Monoclinic SiGeCOS from first principles

This crystal was modelled from Ge2COS (Cc; itself made from Si2N2O by substitution) by replacing 50% of the Ge by Si in an ordered pattern.

Method
The geometry is from PBE (GPAW, 800 eV cutoff) under symmetry constraints. Single-point runs followed with the hybrid r2SCAN0 (VASP). Values from the machine-learned potential MACE-MPA-0 follow a separate relaxation.

Computing times, on virtual CPUs of a shared server
Method | k-points | One run
PBE (GPAW) | 5×5×5 | 3 min on 2 CPUs
LAK (VASP) | 5×5×5 | not given
r2SCAN0 (VASP) | 3×3×3 | not given
MACE-MPA-0 | n/a | under 1 s on 1 CPU
One run is the wall time to compute the 10-atom cell from scratch, at fixed geometry with those k-points, plus any analysis of its bands, orbitals and charges, which differs between methods.

The r2SCAN0 k-mesh misses a band edge, which was reached by a step of 0.30 eV along the PBE bands. The formation energy's elemental references include diamond-cubic C and the S8 molecule.

Structure
The crystal is monoclinic (Cc). Its primitive cell in POSCAR format:
SiGeCOS
1.0
2.2428 -5.3126 -0.0173
5.7667 0.0014 -0.0173
-0.185 0.1227 5.662
C O S Ge Si
2 2 2 2 2
Direct
0.0652 0.3319 0.6283
0.3319 0.0652 0.1283
0.7555 0.2344 0.1965
0.2344 0.7555 0.6965
0.9608 0.6738 0.1297
0.6738 0.9608 0.6297
0.0461 0.2722 0.2983
0.2722 0.0461 0.7983
0.022 0.6381 0.74
0.6381 0.022 0.24

Properties
Band gap (eV): PBE gives 2.30, r2SCAN0 gives 4.35
Formation energy (eV/atom): PBE gives −0.466, MACE-MPA-0 gives −0.553
Volume per atom (Å³): PBE gives 17.35, MACE-MPA-0 gives 17.14
Bulk modulus (GPa): MACE-MPA-0 gives 46

In PBE the gap is indirect.

Stability
At 0 K, MACE-MPA-0 finds no imaginary vibration in a supercell of 80 atoms. Its PBE energy of mixing from Ge2COS and Si2COS in the Cc structure is +11 meV/atom.